Relaxed structures: HgTe

In HgTe, one Hg atom in 16 was replaced by Al or Cu. All runs used one cell of 32 atoms, in which the atoms and the lattice relaxed.

Al substituting for Hg in HgTe (F-43m), 1 in 16, relaxed in r2SCAN:
{"group": "I-43m", "cell": {"a": 13.133}, "sites": [["Al", "2a", 0, 0, 0], ["Hg", "6b", 0, 0, 0.5], ["Hg", "24g", 0.0038, 0.2486, 0.7514], ["Te", "8c", 0.1172, 0.1172, 0.1172], ["Te", "24g", 0.1229, 0.3739, 0.3739]]}

Al substituting for Hg in HgTe (F-43m), 1 in 16, relaxed in PBEsol:
{"group": "I-43m", "cell": {"a": 13.006}, "sites": [["Al", "2a", 0, 0, 0], ["Hg", "6b", 0, 0, 0.5], ["Hg", "24g", 0.0034, 0.2487, 0.7513], ["Te", "8c", 0.1181, 0.1181, 0.1181], ["Te", "24g", 0.123, 0.374, 0.374]]}

Cu substituting for Hg in HgTe (F-43m), 1 in 16, relaxed in r2SCAN:
{"group": "I-43m", "cell": {"a": 13.038}, "sites": [["Cu", "2a", 0, 0, 0], ["Hg", "6b", 0, 0, 0.5], ["Hg", "24g", 0.0028, 0.2457, 0.2457], ["Te", "8c", 0.1142, 0.1142, 0.1142], ["Te", "24g", 0.125, 0.3737, 0.3737]]}
